Computed properties of BaNi3Li2 (P6/mmm)

This crystal was modelled from BaNi3Zn2 (P6/mmm) by replacing Zn by Li.

The geometry is from r2SCAN (our DFT code, 500 eV cutoff) under symmetry constraints. Values from the hybrid HSE06 (our DFT code) follow a separate relaxation.

Computing times, on virtual CPUs of a shared AMD EPYC server
Method | k-points | One run
r2SCAN (our DFT code) | 8×8×9 | 27 s on 1 CPU
LAK (VASP) | 8×8×9 | not given
TM (VASP) | 8×8×9 | not given
HSE06 (our DFT code) | 7×7×7 | 36 s on 4 CPUs
HSE12s (our DFT code) | 7×7×7 | 38 s on 4 CPUs
PBEsol+DMFT (w2dynamics) | 14×12×12 | not given
One run is the wall time to compute the 6-atom cell from scratch, at fixed geometry with those k-points, plus any analysis of its bands, orbitals and charges, which differs between methods. DMFT's k-points and times are for primitive cells, which can have fewer atoms, and one run covers its bands and all the iterations of its loop.

The properties listed below are for a state with no moment on Ni. The plasma energy is the unscreened one, from the bands' slopes on the Fermi surface, which was sampled on a fine grid of its own, and not on the k-mesh. It is not the plasmon's energy, which is shifted by transitions between bands. Among metals that have been measured, Drude fits to optical data mostly come within 10% of such values for simple and noble metals. They are up to about 40% lower for transition metals and their compounds, and lower still for strongly correlated ones. The mean over directions is a root mean square. The resistivity is only the part that phonons cause in a perfect, ordered crystal, by the Boltzmann equation with harmonic phonons and no thermal expansion. In tests, half of 74 compounds measured 1.1 to 2 times r2SCAN's value, or 1.2 to 2.1 times PBEsol's, in part from their defects. A quarter measured more, carbides often several times as much, and a few about a third less than was computed. The mean over directions is the inverse of the mean conductivity, and is near a polycrystal's value. HSE06 tends to make a metal's bands too wide and its moments too large, so a GGA is often nearer to measurement.

Property | r2SCAN | HSE06
Formation energy (eV/atom) | 0.139 | 0.102
Volume per atom (Å³) | 15.64 | 15.73
Resistivity from phonons at 300 K (mean over directions), in μΩ cm | 30.9 | n/a
Drude plasma energy (mean over directions), in eV | 3.16 | n/a

It has no band gap in r2SCAN, and the states at the Fermi level are mainly Ni d. It has none in HSE06 or HSE12s either. LAK in the program VASP disagrees on the volume per atom, giving 16.84 Å³. Dynamical mean-field theory (PBEsol+DMFT in w2dynamics; U = 8.5 eV and J = 0.93 eV on Ni d) describes the paramagnet at 600 K. Such results depend on U and J. The paramagnet is a Fermi liquid. It has a mass enhancement of 1.5 and no large unscreened d moment.

At 0 K, r2SCAN finds no imaginary vibration in a supercell of 96 atoms, though the machine-learned potential MACE-MPA-0 finds a vibration that is very soft or unstable. In r2SCAN it is unstable against its elements.

{"space_group": "P6/mmm (No. 191)", "abc_angstrom": [5.152, 5.152, 4.082], "angles": [90, 90, 120], "sites": [["Ni", "3g", 0, 0.5, 0.5], ["Li", "2c", 0.3333, 0.6667, 0], ["Ba", "1a", 0, 0, 0]]}